Relaxed structures: Pt6ZnSn

A uniaxial stress strained Pt6ZnSn along [001]. Positive strain is tensile. The atoms and the rest of the lattice relaxed, so that the only stress is the imposed one.

Pt6ZnSn (P4/mmm), -2.4% uniaxial strain along [001], relaxed in PBE (VASP):
{"group": "P4/mmm", "cell": {"a": 5.703, "c": 3.901}, "sites": [["Pt", "2e", 0, 0.5, 0.5], ["Pt", "4j", 0.2554, 0.2554, 0], ["Sn", "1b", 0, 0, 0.5], ["Zn", "1d", 0.5, 0.5, 0.5]]}

Pt6ZnSn (P4/mmm), -1.2% uniaxial strain along [001], relaxed in PBE (VASP):
{"group": "P4/mmm", "cell": {"a": 5.674, "c": 3.949}, "sites": [["Pt", "2e", 0, 0.5, 0.5], ["Pt", "4j", 0.2552, 0.2552, 0], ["Sn", "1b", 0, 0, 0.5], ["Zn", "1d", 0.5, 0.5, 0.5]]}

Pt6ZnSn (P4/mmm), +1.2% uniaxial strain along [001], relaxed in PBE (VASP):
{"group": "P4/mmm", "cell": {"a": 5.623, "c": 4.045}, "sites": [["Pt", "2e", 0, 0.5, 0.5], ["Pt", "4j", 0.2547, 0.2547, 0], ["Sn", "1b", 0, 0, 0.5], ["Zn", "1d", 0.5, 0.5, 0.5]]}

Pt6ZnSn (P4/mmm), +2.4% uniaxial strain along [001], relaxed in PBE (VASP):
{"group": "P4/mmm", "cell": {"a": 5.6, "c": 4.093}, "sites": [["Pt", "2e", 0, 0.5, 0.5], ["Pt", "4j", 0.2544, 0.2544, 0], ["Sn", "1b", 0, 0, 0.5], ["Zn", "1d", 0.5, 0.5, 0.5]]}

Pt6ZnSn (P4/mmm), +2.4% uniaxial strain along [001], other dimensions held, relaxed in PBE (VASP):
{"group": "P4/mmm", "cell": {"a": 5.648, "c": 4.093}, "sites": [["Pt", "2e", 0, 0.5, 0.5], ["Pt", "4j", 0.2547, 0.2547, 0], ["Sn", "1b", 0, 0, 0.5], ["Zn", "1d", 0.5, 0.5, 0.5]]}
